Magnetic moments of Cu5CoSbO6 (Cc)

The starting structure is that of Ag5HgSbO6 (P-31c), with Hg replaced by Co, and Ag replaced by Cu.

VASP relaxed the atoms and the lattice in PBE+U, with PBE PAW potentials (O, Co, Cu, Sb), a 520 eV cutoff, Gaussian smearing of 0.05 eV, U = 3.32 eV on Co d and 5×5×2 k-points along the computed cell's own vectors. r2SCAN was run once at that geometry, with no U, from the same starting spins. The spins are collinear and spin–orbit coupling is left out, so no moment has an orbital part. An atom's moment is the part within a sphere round it, so the atoms' moments needn't add up to the cell's. In a test, such moments on V to Ni lay typically 0.2 to 0.4 μB from measured ordered moments. In a test, a search of spin orders like the one below ended with antiparallel spins for three in four known antiferromagnets, and with parallel ones for seven in eight ferromagnets.

Computing times, on virtual CPUs of a shared server
Method | k-points | Work | Runs | Total CPU time
PBE+U (VASP) | 5×5×2 | 1 cell of 26 atoms, relaxed | 10 | 13 h
r2SCAN (VASP) | 5×5×2 | 1 cell of 26 atoms, fixed geometry | 1 | 3.9 h
A total includes any relaxation, mostly from another method's geometry, and further runs for band edges, spin states, other properties or references, whose cells and meshes can differ.

The relaxed crystal lies within 0.1 Å of the higher symmetry P-31c. In a test of crystals so near a higher symmetry, about one in twenty had stopped over 1 meV per atom short of its minimum. In a metal, r2SCAN tends to overstate moments. The PBE+U formation energy is against the pure elements, each relaxed by the same method but with no U on Co. It includes the fitted corrections of Wang et al. (2021) that the Materials Project uses: −0.687 eV for each O and −1.638 eV for each Co. In a test on known compounds, such values lay typically 0.05 eV per atom from measured enthalpies, and over 0.18 in one case of ten. It doesn't show whether the crystal is stable against other compounds.

The crystal is monoclinic (Cc). Its 26-atom cell in JSON:
{"lattice_angstrom": [[5.4552, -0.0015, 0.0026], [-2.7289, 4.7236, 0.0026], [0.0057, 0.0098, 11.6732]], "species": ["O", "O", "O", "O", "O", "O", "O", "O", "O", "O", "O", "O", "Co", "Co", "Cu", "Cu", "Cu", "Cu", "Cu", "Cu", "Cu", "Cu", "Cu", "Cu", "Sb", "Sb"], "fractional": [[0.6287, 0.6361, 0.8475], [0.0102, 0.3688, 0.848], [0.3655, 0.9896, 0.8486], [0.9897, 0.3654, 0.3486], [0.3689, 0.0101, 0.348], [0.6362, 0.6286, 0.3475], [0.3706, 0.3604, 0.1505], [0.991, 0.6256, 0.1504], [0.6378, 0.0089, 0.1517], [0.009, 0.6377, 0.6517], [0.6257, 0.9909, 0.6504], [0.3605, 0.3705, 0.6505], [0.6667, 0.3327, 0.7494], [0.3328, 0.6666, 0.2494], [0.0016, 0.998, 0.89], [0.9981, 0.0015, 0.39], [0.9996, 0.9976, 0.1087], [0.9977, 0.9995, 0.6087], [0.5019, 0.5, 0.9994], [0.0005, 0.4977, 0.9991], [0.5027, 0.9986, 0.9998], [0.9987, 0.5026, 0.4998], [0.4978, 0.0004, 0.4991], [0.5001, 0.5018, 0.4994], [0.3336, 0.6662, 0.7494], [0.6663, 0.3335, 0.2494]]}

Spin moments in μB, in the same order of atoms:
PBE+U: 0.03 0.03 0.03 0.03 0.03 0.03 0.03 0.03 0.03 0.03 0.03 0.03 2.70 2.70 0.01 0.01 0.01 0.01 0.01 0.01 0.01 0.01 0.01 0.01 0.00 0.00
r2SCAN: 0.04 0.04 0.04 0.04 0.04 0.04 0.04 0.04 0.04 0.04 0.04 0.04 2.66 2.66 0.01 0.01 0.01 0.01 0.01 0.01 0.01 0.01 0.01 0.01 0.00 0.00

Property | Method and value
Net spin moment of the 26-atom cell | PBE+U gives 5.98 μB, r2SCAN gives 6.02 μB
Formation energy | PBE+U gives −1.070 eV/atom
Volume | PBE+U gives 11.57 Å³ per atom

In PBE+U the state given has parallel spins, and no gap or one of under 0.1 eV. Its spins started with sizes of 4 μB on Co and 1 μB on Cu. The crystal was first relaxed from a start with parallel spins, and one other pattern of signs was then tried at that geometry. The first state was taken further. The other had antiparallel spins that cancel, and lay 15 meV per atom of Co above it. An order that wasn't tried may lie lower. While the symmetry was kept, the lowest of these states had partly filled d levels and no gap. So it was relaxed again with no symmetry, which lets the d orbitals fill otherwise. That lowered it by 54 meV per atom, and gave the structure and values here. The orders weren't compared again. Any distortions of under 0.02 Å were then averaged out. The crystal started in the space group P-31c and ended in Cc. That change may belong to this one state at 0 K, and need not be seen in a sample.